Computed properties of Sc5Ru4Au (P4/mmm)

The starting structure is a calculated one from the Open Quantum Materials Database.

How was it computed?
Structure relaxed by r2SCAN in our DFT code. Also run on that structure: the hybrid HSE06 (our DFT code). Relaxed separately: PBEsol (our DFT code) and the machine-learned potential PET-MAD-S 1.6.

Computing times, on virtual CPUs of a shared AMD EPYC server
Method | k-points | One run
r2SCAN (our DFT code) | 10×10×2 | 53 s on 1 CPU
r2SCAN (VASP) | 10×10×2 | not given
PBEsol (our DFT code) | 10×10×2 | 38 s on 1 CPU
r2SCAN+SOC (our DFT code) | 10×10×2 | 72 s on 2 CPUs
OFR2 (VASP) | 10×10×2 | not given
r2SCAN-L (VASP) | 10×10×2 | not given
HSE06 (our DFT code) | 10×10×2 | 98 s on 6 CPUs
PET-MAD-S 1.6 | n/a | under 1 s on 1 CPU
One run is the wall time to compute the 10-atom cell from scratch, at fixed geometry with those k-points, plus any analysis of its bands, orbitals and charges, which differs between methods.

HSE06 tends to make a metal's bands too wide and its moments too large, so a GGA is often nearer to measurement. The density of states is a broadened average over interpolated bands, and can be 20% or more from the value at the Fermi level itself.

What does the calculation predict?
Property | r2SCAN | HSE06 | PBEsol | PET-MAD-S 1.6
Formation energy (eV/atom) | −0.698 | n/a | −0.617 | −0.699
Volume per atom (Å³) | 16.86 | n/a | 16.43 | 16.87
Bulk modulus (GPa) | n/a | n/a | 146 | 124
Density of states at E_F (states/eV per atom) | 0.51 | 0.40 | 0.58 | n/a
Shear modulus (GPa) | n/a | n/a | 61 | 58
Debye temperature from elasticity (K) | n/a | n/a | 353 | 345
Highest phonon at Γ (cm⁻¹) | n/a | n/a | 317 | 309

It has no band gap in r2SCAN, and the states at the Fermi level are mainly Ru d and Sc d. It has none in HSE06 either.

What is known of its stability?
At 0 K, PBEsol finds no imaginary vibration at the zone centre.

Where are the atoms?
Tetragonal, P4/mmm (No. 123), with a = 3.232 Å, c = 16.142 Å
Sc 1a (0, 0, 0), 2g (0, 0, 0.1938), 2g (0, 0, 0.3864)
Ru 2h (1/2, 1/2, 0.0989), 2h (1/2, 1/2, 0.2981)
Au 1d (1/2, 1/2, 1/2)